Relaxed structures: Ba2LaYSe4

One point defect at a time was put into Ba2LaYSe4: Y-on-Ba antisite (site 1 of 2); Ba vacancy (site 2 of 2); Y-on-Ba antisite (site 2 of 2). The perfect cell has 32 atoms. Its lattice was held, and the atoms relaxed.

Ba2LaYSe4 (P2/m), relaxed in r2SCAN (VASP):
{"group": "P2/m", "cell": {"a": 7.563, "b": 4.362, "c": 7.81, "beta": 108.77}, "sites": [["Ba", "1a", 0, 0, 0], ["Ba", "1e", 0.5, 0.5, 0], ["La", "1f", 0, 0.5, 0.5], ["Se", "2m", 0.2507, 0, 0.7224], ["Se", "2n", 0.2702, 0.5, 0.2828], ["Y", "1g", 0.5, 0, 0.5]]}

Ba2LaYSe4 (P2/m), relaxed in PBEsol (VASP):
{"group": "P2/m", "cell": {"a": 7.45, "b": 4.3, "c": 7.708, "beta": 108.75}, "sites": [["Ba", "1a", 0, 0, 0], ["Ba", "1e", 0.5, 0.5, 0], ["La", "1f", 0, 0.5, 0.5], ["Se", "2m", 0.2507, 0, 0.7231], ["Se", "2n", 0.2696, 0.5, 0.2819], ["Y", "1g", 0.5, 0, 0.5]]}

A neutral Y-on-Ba antisite (site 1 of 2) in Ba2LaYSe4 (P2/m), 32-atom cell, relaxed in r2SCAN (VASP):
{"group": "C2/m", "cell": {"a": 15.125, "b": 17.448, "c": 8.955, "beta": 124.33}, "sites": [["Ba", "2b", 0, 0.5, 0], ["Ba", "4g", 0, 0.2483, 0], ["Ba", "8j", 0.2495, 0.1246, 0.001], ["La", "8j", 0.2481, 0.124, 0.4951], ["Se", "4i", 0.236, 0, 0.7218], ["Se", "4i", 0.2493, 0, 0.2607], ["Se", "8j", 0.0054, 0.1173, 0.2677], ["Se", "8j", 0.0069, 0.3738, 0.2856], ["Se", "8j", 0.235, 0.2487, 0.721], ["Y", "2a", 0, 0, 0], ["Y", "2c", 0, 0, 0.5], ["Y", "2d", 0, 0.5, 0.5], ["Y", "4h", 0, 0.2459, 0.5]]}

A neutral Y-on-Ba antisite (site 1 of 2) in Ba2LaYSe4 (P2/m), 32-atom cell, relaxed in PBEsol (VASP):
{"group": "C2/m", "cell": {"a": 14.901, "b": 17.199, "c": 8.832, "beta": 124.26}, "sites": [["Ba", "2b", 0, 0.5, 0], ["Ba", "4g", 0, 0.2485, 0], ["Ba", "8j", 0.2496, 0.1246, 0.0008], ["La", "8j", 0.2482, 0.1242, 0.4953], ["Se", "4i", 0.2364, 0, 0.7225], ["Se", "4i", 0.2497, 0, 0.2606], ["Se", "8j", 0.0052, 0.1173, 0.2663], ["Se", "8j", 0.0068, 0.3735, 0.285], ["Se", "8j", 0.2356, 0.2488, 0.722], ["Y", "2a", 0, 0, 0], ["Y", "2c", 0, 0, 0.5], ["Y", "2d", 0, 0.5, 0.5], ["Y", "4h", 0, 0.245, 0.5]]}

A neutral Ba vacancy (site 2 of 2) in Ba2LaYSe4 (P2/m), 32-atom cell, relaxed in r2SCAN (VASP):
{"group": "C2/m", "cell": {"a": 15.125, "b": 17.448, "c": 8.955, "beta": 124.33}, "sites": [["Ba", "2b", 0, 0.5, 0], ["Ba", "4g", 0, 0.2454, 0], ["Ba", "8j", 0.2458, 0.1231, 0.0017], ["La", "2c", 0, 0, 0.5], ["La", "2d", 0, 0.5, 0.5], ["La", "4h", 0, 0.25, 0.5], ["Se", "4i", 0.2434, 0, 0.7199], ["Se", "4i", 0.2446, 0.5, 0.7135], ["Se", "8j", 0.0128, 0.3744, 0.2751], ["Se", "8j", 0.0167, 0.1239, 0.2829], ["Se", "8j", 0.2438, 0.2494, 0.7175], ["Y", "8j", 0.25, 0.3762, 0.5002]]}

A neutral Ba vacancy (site 2 of 2) in Ba2LaYSe4 (P2/m), 32-atom cell, relaxed in PBEsol (VASP):
{"group": "C2/m", "cell": {"a": 14.901, "b": 17.199, "c": 8.832, "beta": 124.26}, "sites": [["Ba", "2b", 0, 0.5, 0], ["Ba", "4g", 0, 0.2458, 0], ["Ba", "8j", 0.2461, 0.1233, 0.0016], ["La", "2c", 0, 0, 0.5], ["La", "2d", 0, 0.5, 0.5], ["La", "4h", 0, 0.2496, 0.5], ["Se", "4i", 0.2436, 0, 0.7206], ["Se", "4i", 0.2458, 0.5, 0.7158], ["Se", "8j", 0.0122, 0.3743, 0.2745], ["Se", "8j", 0.0164, 0.1233, 0.2809], ["Se", "8j", 0.2439, 0.2493, 0.7185], ["Y", "8j", 0.2497, 0.3761, 0.4999]]}

A neutral Y-on-Ba antisite (site 2 of 2) in Ba2LaYSe4 (P2/m), 32-atom cell, relaxed in r2SCAN (VASP):
{"group": "C2/m", "cell": {"a": 15.125, "b": 17.448, "c": 8.955, "beta": 124.33}, "sites": [["Ba", "2b", 0, 0.5, 0], ["Ba", "4g", 0, 0.2493, 0], ["Ba", "8j", 0.2496, 0.1246, 0.0004], ["La", "2c", 0, 0, 0.5], ["La", "2d", 0, 0.5, 0.5], ["La", "4h", 0, 0.242, 0.5], ["Se", "4i", 0.244, 0, 0.7154], ["Se", "4i", 0.2444, 0, 0.2669], ["Se", "8j", 0.0121, 0.1168, 0.2579], ["Se", "8j", 0.0152, 0.3731, 0.2825], ["Se", "8j", 0.2433, 0.249, 0.7159], ["Y", "2a", 0, 0, 0], ["Y", "8j", 0.2473, 0.124, 0.4945]]}

A neutral Y-on-Ba antisite (site 2 of 2) in Ba2LaYSe4 (P2/m), 32-atom cell, relaxed in PBEsol (VASP):
{"group": "C2/m", "cell": {"a": 14.901, "b": 17.199, "c": 8.832, "beta": 124.26}, "sites": [["Ba", "2b", 0, 0.5, 0], ["Ba", "4g", 0, 0.2492, 0], ["Ba", "8j", 0.2497, 0.1246, 0.0004], ["La", "2c", 0, 0, 0.5], ["La", "2d", 0, 0.5, 0.5], ["La", "4h", 0, 0.242, 0.5], ["Se", "4i", 0.2441, 0, 0.7164], ["Se", "4i", 0.2448, 0, 0.2665], ["Se", "8j", 0.0117, 0.117, 0.2578], ["Se", "8j", 0.0147, 0.3729, 0.2818], ["Se", "8j", 0.2435, 0.249, 0.717], ["Y", "2a", 0, 0, 0], ["Y", "8j", 0.2476, 0.124, 0.4948]]}
